Computed properties of Hf5SnSi2 (I4/mcm)

Hf5SnSi2 was modelled from Ti5GeSi2 (I4/mcm) by replacing Ge by Sn, then replacing Ti by Hf.

Method
VASP relaxed the cell in r2SCAN, with PBE PAW potentials (Si, Sn_d, Hf_pv), a 450 eV cutoff, Gaussian smearing of 0.1 eV. That geometry also served for the hybrid HSE06 (VASP). A copy was also relaxed with the machine-learned potential PET-OMat-S.

Computing times, on virtual CPUs of a shared Intel Xeon server
Method | k-points | One run
r2SCAN (VASP) | 6×6×6 | not given
r2SCAN (GPAW) | 6×6×6 | 16 min on 8 CPUs
MS1 (VASP) | 6×6×6 | not given
HSE06 (VASP) | 6×6×6 | not given
PET-OMat-S | n/a | under 1 s on 1 CPU
One run is the wall time to compute the 16-atom cell from scratch, at fixed geometry with those k-points, plus any analysis of its bands, orbitals and charges, which differs between methods. HSE06 (VASP) takes its exact exchange from every second k-point along each axis.

HSE06 tends to make a metal's bands too wide and its moments too large, so a GGA is often nearer to measurement. The density of states is a broadened average over interpolated bands, and can be 20% or more from the value at the Fermi level itself.

Structure
data_Hf5SnSi2
_symmetry_space_group_name_H-M 'I4/mcm'
_symmetry_Int_Tables_number 140
_cell_length_a 6.999
_cell_length_b 6.999
_cell_length_c 12.647
_cell_angle_alpha 90
_cell_angle_beta 90
_cell_angle_gamma 90
loop_
_atom_site_label
_atom_site_fract_x
_atom_site_fract_y
_atom_site_fract_z
Si1 0.1321 0.3679 0
Hf1 0 0 0
Hf2 0.3383 0.1617 0.1428
Sn1 0 0 0.25

Properties
Property | r2SCAN | HSE06 | PET-OMat-S
Formation energy (eV/atom) | −0.665 | n/a | −0.624
Volume per atom (Å³) | 19.36 | n/a | 19.62
Bulk modulus (GPa) | n/a | n/a | 124
Density of states within 0.4 eV of E_F (states/eV per atom) | 0.84 | 0.69 | n/a

It has no band gap in r2SCAN, and the states at the Fermi level are mainly Hf d. It has none in HSE06 either.

Stability
At 0 K, PET-OMat-S finds no imaginary vibration at the zone centre.